Relaxed structures: HfC

In strained HfC, one C atom in 16 was replaced by N, O or S. All runs used one cell of 32 atoms, in which the atoms and the lattice normal to the strained plane relaxed.

N substituting for C in HfC (I4/mmm), under +0.5% of biaxial strain in the (001) plane, 1 in 16, relaxed in PBEsol (VASP):
{"group": "I4/mmm", "cell": {"a": 9.256, "c": 9.175}, "sites": [["C", "2b", 0, 0, 0.5], ["C", "4c", 0, 0.5, 0], ["C", "8h", 0.2494, 0.2494, 0], ["C", "16n", 0, 0.2494, 0.2494], ["Hf", "4d", 0, 0.5, 0.25], ["Hf", "4e", 0, 0, 0.2501], ["Hf", "8f", 0.25, 0.25, 0.25], ["Hf", "8i", 0, 0.2506, 0], ["Hf", "8j", 0, 0.2499, 0.5], ["N", "2a", 0, 0, 0]]}

O substituting for C in HfC (I4/mmm), under +0.5% of biaxial strain in the (001) plane, 1 in 16, relaxed in PBEsol (VASP):
{"group": "I4/mmm", "cell": {"a": 9.256, "c": 9.181}, "sites": [["C", "2b", 0, 0, 0.5], ["C", "4c", 0, 0.5, 0], ["C", "8h", 0.2489, 0.2489, 0], ["C", "16n", 0, 0.2488, 0.2488], ["Hf", "4d", 0, 0.5, 0.25], ["Hf", "4e", 0, 0, 0.2545], ["Hf", "8f", 0.25, 0.25, 0.25], ["Hf", "8i", 0, 0.2555, 0], ["Hf", "8j", 0, 0.2498, 0.5], ["O", "2a", 0, 0, 0]]}

S substituting for C in HfC (I4/mmm), under +0.5% of biaxial strain in the (001) plane, 1 in 16, relaxed in PBEsol (VASP):
{"group": "I4/mmm", "cell": {"a": 9.256, "c": 9.289}, "sites": [["C", "2b", 0, 0, 0.5], ["C", "4c", 0, 0.5, 0], ["C", "8h", 0.2498, 0.2498, 0.5], ["C", "16n", 0, 0.2501, 0.2501], ["Hf", "4d", 0, 0.5, 0.25], ["Hf", "4e", 0, 0, 0.2633], ["Hf", "8f", 0.25, 0.25, 0.25], ["Hf", "8i", 0, 0.2633, 0], ["Hf", "8j", 0, 0.25, 0.5], ["S", "2a", 0, 0, 0]]}
